Relaxed structures: Bi4SeTe5

One point defect at a time was put into a sheet of Bi4SeTe5: Bi vacancy (next to 2 Se and 4 Te); Te vacancy (site 1 of 3); Te vacancy (site 2 of 3). The perfect cell has 20 atoms. Its lattice was held, and the atoms relaxed.

A sheet of Bi4SeTe5, relaxed in PBEsol (GPAW):
20
Lattice="7.4399 4.2936 0 -7.4399 4.2936 0 0 0 20.5139" pbc="T T F"
Te -1.226 2.147 6.505
Te -1.226 6.44 6.505
Te -4.982 4.294 6.646
Te 2.458 4.294 6.646
Bi -2.428 4.294 8.274
Bi 5.011 4.294 8.274
Bi 1.176 2.147 8.369
Bi 1.176 6.44 8.369
Se 0 0 10.257
Te -3.72 2.147 10.257
Te 3.72 2.147 10.257
Se 0 4.294 10.257
Bi -1.176 2.147 12.145
Bi -1.176 6.44 12.145
Bi -5.011 4.294 12.24
Bi 2.428 4.294 12.24
Te -2.458 4.294 13.868
Te 4.982 4.294 13.868
Te 1.226 2.147 14.008
Te 1.226 6.44 14.008

A neutral Bi vacancy (next to 2 Se and 4 Te) in a sheet of Bi4SeTe5, 20-atom cell, spin-polarized, relaxed in PBEsol (GPAW) (doubtful: the cell, or its vacuum, may be too small for this result):
19
Lattice="7.4399 4.2936 0 -7.4399 4.2936 0 0 0 20.5139" pbc="T T F"
Te -1.176 6.44 6.486
Te -1.035 2.147 6.614
Te -4.89 4.303 6.644
Te 2.55 4.284 6.644
Bi -2.362 4.308 8.279
Bi 5.077 4.28 8.279
Bi 1.266 6.44 8.269
Bi 1.348 2.147 8.57
Se 0.084 0.062 10.206
Te -3.679 2.147 10.231
Se 0.084 4.231 10.206
Te -3.497 6.44 10.398
Bi -1.066 2.147 11.961
Bi -5.121 4.195 12.205
Bi 2.319 4.392 12.205
Te 0.662 6.44 13.527
Te 1.247 2.147 13.966
Te -2.76 3.52 14.144
Te 4.68 5.067 14.144

A neutral Te vacancy (site 1 of 3) in a sheet of Bi4SeTe5, 20-atom cell, relaxed in PBEsol (GPAW):
19
Lattice="7.4399 4.2936 0 -7.4399 4.2936 0 0 0 20.5139" pbc="T T F"
Te -1.28 2.157 6.524
Te -1.28 6.43 6.524
Te -4.977 4.294 6.637
Te 2.449 4.294 6.657
Bi 1.161 2.146 8.334
Bi -2.457 4.294 8.324
Bi 5.022 4.294 8.303
Bi 1.161 6.441 8.334
Se -0.008 4.294 10.218
Te 3.676 2.153 10.259
Te 3.676 6.435 10.259
Se 7.417 4.294 10.365
Bi -1.194 2.153 12.065
Bi -1.194 6.434 12.065
Bi -4.68 4.294 12.346
Bi 2.407 4.294 12.306
Te 5.002 4.294 13.819
Te 1.217 2.083 13.949
Te 1.217 6.504 13.949

A neutral Te vacancy (site 2 of 3) in a sheet of Bi4SeTe5, 20-atom cell, relaxed in PBEsol (GPAW):
19
Lattice="7.4399 4.2936 0 -7.4399 4.2936 0 0 0 20.5139" pbc="T T F"
Te -1.194 2.147 6.502
Te -1.225 6.44 6.556
Te -5 4.302 6.656
Te 2.44 4.285 6.656
Bi -2.442 4.271 8.258
Bi 4.998 4.316 8.258
Bi 1.173 2.147 8.407
Bi 1.203 6.44 8.383
Se -0.009 0.007 10.242
Se -0.009 4.287 10.242
Te -3.699 6.44 10.237
Te 3.714 6.44 10.381
Bi -1.022 2.147 12.138
Bi 2.362 4.208 12.188
Bi -5.077 4.379 12.188
Bi -1.188 6.44 12.215
Te -2.479 4.265 13.818
Te 4.961 4.323 13.818
Te 1.265 6.44 13.952
